Triclinic Ba2PdPtS12 from first principles

Ba2PdPtS12 was built from BaPtS6 (P-1) by replacing 50% of the Pt by Pd in an ordered pattern.

How was it computed?
The geometry is from HSE06 (VASP, 520 eV cutoff) under symmetry constraints. Values from r2SCAN (VASP) follow a separate relaxation.

Computing times, on virtual CPUs of a shared AMD EPYC server
Method | k-points | One run
HSE06 (VASP) | 2×2×2 | not given
r2SCAN (VASP) | 4×4×4 | not given
GLLB-SC (GPAW) | 4×4×4 | 4.2 min on 6 CPUs
r2SCAN-L (VASP) | 4×4×4 | not given
PBE0-1/3 (VASP) | 2×2×2 | not given
One run is the wall time to compute the 16-atom cell from scratch, at fixed geometry with those k-points, plus any analysis of its bands, orbitals and charges, which differs between methods. Semilocal runs correct the energies, forces and stresses of HSE06 (VASP) for a coarse k-mesh, and a single run's time leaves them out.

Spin-orbit coupling is left out of the properties listed below, though the crystal holds Pt. The formation energy's elemental references include the S8 molecule. The HSE06 k-mesh is coarse, which can put its gap about 0.05 eV off.

What does the calculation predict?
Property | HSE06 | r2SCAN
Band gap (eV) | 2.08 | 1.38
Formation energy (eV/atom) | −0.677 | −0.695
Volume per atom (Å³) | 30.11 | 29.99
Harmonic-mean electron mass (m_e) | n/a | 1.161

In HSE06 the gap is indirect. PBE0-1/3 typically makes a semiconductor's gap 1.1 eV too wide. The hybrid PBE0-1/3 in the program VASP disagrees on the band gap, giving 3.34 eV. Local-orbital PBEsol in the program SIESTA disagrees on the volume per atom, giving 27.43 Å³. The machine-learned potential PET-OMat-S+D3(BJ) has no result, as it relaxes the crystal to another structure.

Where are the atoms?
The crystal is triclinic (P-1). Its primitive cell in extended XYZ format, in Å:
16
Lattice="4.8315 5.9292 0.0688 1.1395 -3.1952 -7.2522 -6.3929 5.8824 -0.0757" pbc="T T T"
S 1.335 -0.203 -6.396
S 0.576 5.708 -6.403
S -0.998 2.908 -0.857
S -1.757 8.819 -0.863
S -3.994 4.32 -3.254
S 1.639 4.263 -3.166
S -2.061 4.353 -4.094
S 3.572 4.296 -4.005
S -3.599 4.837 -1.339
S 2.008 4.872 -1.277
S -2.43 3.744 -5.982
S 3.177 3.779 -5.921
Ba 0 0 0
Ba -0.781 5.906 -0.003
Pd 2.416 2.965 0.034
Pt -3.196 2.941 -0.038